Hexagonal MnZnO2 from first principles

MnZnO2 was derived from MnZnTe2 (Amm2; itself made from ZnTe by substitution) by replacing Te by O.

The geometry is from PBEsol (VASP, 520 eV cutoff) under symmetry constraints.

Computing times, on virtual CPUs of a shared server
Method | k-points | One run
PBEsol (VASP) | 8×12×12 | 3.9 min on 1 CPU
One run is the wall time to compute the 4-atom cell from scratch, at fixed geometry with those k-points, plus any analysis of its bands, orbitals and charges, which differs between methods.

The density of states is a broadened average over interpolated bands, and can be 20% or more from the value at the Fermi level itself. PBEsol often misses the gap of magnetic compounds like this one. The formation energy's elemental references include antiferromagnetic fcc Mn. The Fermi velocity is from interpolated bands, which at times puts it 10 to 20% too low. Bulk MnZnO2 was computed with parallel spins. At its relaxed geometry under PBEsol, one antiparallel start ends about 150 meV per magnetic atom lower, so the moment, gap and stability given are not the ground state's.

{"space_group": "P-6m2 (No. 187)", "abc_angstrom": [3.553, 3.553, 4.365], "angles": [90, 90, 120], "sites": [["Mn", "1f", 0.6667, 0.3333, 0.5], ["Zn", "1c", 0.3333, 0.6667, 0], ["O", "1d", 0.3333, 0.6667, 0.5], ["O", "1e", 0.6667, 0.3333, 0]]}

Property | PBEsol
Formation energy (eV/atom) | −1.301
Spin moment per atom (μB) | 1.23
Volume per atom (Å³) | 11.93
Density of states at E_F (states/eV per atom) | 0.16
Mean Fermi velocity (10⁵ m/s) | 3.4

It has no band gap in PBEsol, and the states at the Fermi level are mainly Mn d and O p.